Relaxed structures: MgTaNi2

Films of MgTaNi2 with (110) faces were cut to different thicknesses. Each has the bulk's composition, and bare surfaces. Indices refer to the conventional cell of the ordered crystal (P4/mmm). The in-plane lattice was held at the bulk's, and all atoms relaxed.

MgTaNi2 (P4/mmm), relaxed in r2SCAN+rVV10:
{"group": "P4/mmm", "cell": {"a": 3.073, "c": 6.207}, "sites": [["Mg", "1a", 0, 0, 0], ["Ni", "2h", 0.5, 0.5, 0.2872], ["Ta", "1b", 0, 0, 0.5]]}

The (110) surface of MgTaNi2 (P4/mmm), 4.3 Å film, relaxed in r2SCAN:
8
Lattice="6.2306 0 0 0 4.3597 0 0 0 15.1749" pbc="T T F"
Mg 0 2.18 6.478
Ta 3.115 2.18 6.488
Ni 1.828 0 6.729
Ni 4.403 0 6.729
Ni 1.828 2.18 8.446
Ni 4.403 2.18 8.446
Mg 0 0 8.697
Ta 3.115 0 8.687

The (110) surface of MgTaNi2 (P4/mmm), 4.3 Å film, relaxed in PBEsol:
8
Lattice="6.1911 0 0 0 4.3495 0 0 0 15.1749" pbc="T T F"
Mg 0 2.175 6.46
Ta 3.096 2.175 6.489
Ni 1.809 0 6.729
Ni 4.382 0 6.729
Ni 1.809 2.175 8.445
Ni 4.382 2.175 8.445
Mg 0 0 8.715
Ta 3.096 0 8.686

The (110) surface of MgTaNi2 (P4/mmm), 4.3 Å film, relaxed in r2SCAN+rVV10:
8
Lattice="6.2053 0 0 0 4.346 0 0 0 15.1749" pbc="T T F"
Mg 0 2.173 6.465
Ta 3.103 2.173 6.485
Ni 1.813 0 6.733
Ni 4.393 0 6.733
Ni 1.813 2.173 8.442
Ni 4.393 2.173 8.442
Mg 0 0 8.71
Ta 3.103 0 8.689

The (110) surface of MgTaNi2 (P4/mmm), 6.5 Å film, relaxed in r2SCAN:
12
Lattice="6.2306 0 0 0 4.3597 0 0 0 17.3497" pbc="T T F"
Mg 0 2.18 6.528
Ta 3.115 2.18 6.506
Ni 1.78 0 6.692
Ni 4.451 0 6.692
Mg 0 0 8.675
Ta 3.115 0 8.675
Ni 1.843 2.18 8.675
Ni 4.387 2.18 8.675
Ni 1.78 0 10.657
Ni 4.451 0 10.657
Mg 0 2.18 10.822
Ta 3.115 2.18 10.844

The (110) surface of MgTaNi2 (P4/mmm), 6.5 Å film, relaxed in PBEsol:
12
Lattice="6.1911 0 0 0 4.3495 0 0 0 17.3497" pbc="T T F"
Mg 0 2.175 6.505
Ta 3.096 2.175 6.515
Ni 1.764 0 6.688
Ni 4.427 0 6.688
Mg 0 0 8.675
Ta 3.096 0 8.675
Ni 1.826 2.175 8.675
Ni 4.365 2.175 8.675
Ni 1.764 0 10.662
Ni 4.427 0 10.662
Mg 0 2.175 10.845
Ta 3.096 2.175 10.835

The (110) surface of MgTaNi2 (P4/mmm), 6.5 Å film, relaxed in r2SCAN+rVV10:
12
Lattice="6.2053 0 0 0 4.346 0 0 0 17.3497" pbc="T T F"
Mg 0 2.173 6.516
Ta 3.103 2.173 6.508
Ni 1.763 0 6.697
Ni 4.442 0 6.697
Mg 0 0 8.675
Ta 3.103 0 8.675
Ni 1.83 2.173 8.675
Ni 4.375 2.173 8.675
Ni 1.763 0 10.653
Ni 4.442 0 10.653
Mg 0 2.173 10.834
Ta 3.103 2.173 10.842

The (110) surface of MgTaNi2 (P4/mmm), 8.7 Å film, relaxed in r2SCAN:
16
Lattice="6.2306 0 0 0 4.3597 0 0 0 19.5246" pbc="T T F"
Mg 0 2.18 6.48
Ta 3.115 2.18 6.472
Ni 1.801 0 6.686
Ni 4.429 0 6.686
Ni 1.823 2.18 8.529
Ni 4.408 2.18 8.529
Mg 0 0 8.686
Ta 3.115 0 8.68
Mg 0 2.18 10.839
Ta 3.115 2.18 10.845
Ni 1.823 0 10.995
Ni 4.408 0 10.995
Ni 1.801 2.18 12.839
Ni 4.429 2.18 12.839
Mg 0 0 13.045
Ta 3.115 0 13.053

The (110) surface of MgTaNi2 (P4/mmm), 8.7 Å film, relaxed in PBEsol:
16
Lattice="6.1911 0 0 0 4.3495 0 0 0 19.5246" pbc="T T F"
Mg 0 2.175 6.464
Ta 3.096 2.175 6.479
Ni 1.787 0 6.689
Ni 4.404 0 6.689
Ni 1.806 2.175 8.531
Ni 4.385 2.175 8.531
Mg 0 0 8.69
Ta 3.096 0 8.685
Mg 0 2.175 10.835
Ta 3.096 2.175 10.84
Ni 1.806 0 10.994
Ni 4.385 0 10.994
Ni 1.787 2.175 12.835
Ni 4.404 2.175 12.835
Ta 3.096 0 13.045
Mg 0 0 13.06

The (110) surface of MgTaNi2 (P4/mmm), 8.7 Å film, relaxed in r2SCAN+rVV10:
16
Lattice="6.2053 0 0 0 4.346 0 0 0 19.5246" pbc="T T F"
Mg 0 2.173 6.475
Ta 3.103 2.173 6.476
Ni 1.786 0 6.694
Ni 4.419 0 6.694
Ni 1.81 2.173 8.534
Ni 4.396 2.173 8.534
Mg 0 0 8.693
Ta 3.103 0 8.684
Mg 0 2.173 10.832
Ta 3.103 2.173 10.84
Ni 1.81 0 10.991
Ni 4.396 0 10.991
Ni 1.786 2.173 12.83
Ni 4.419 2.173 12.83
Mg 0 0 13.05
Ta 3.103 0 13.049
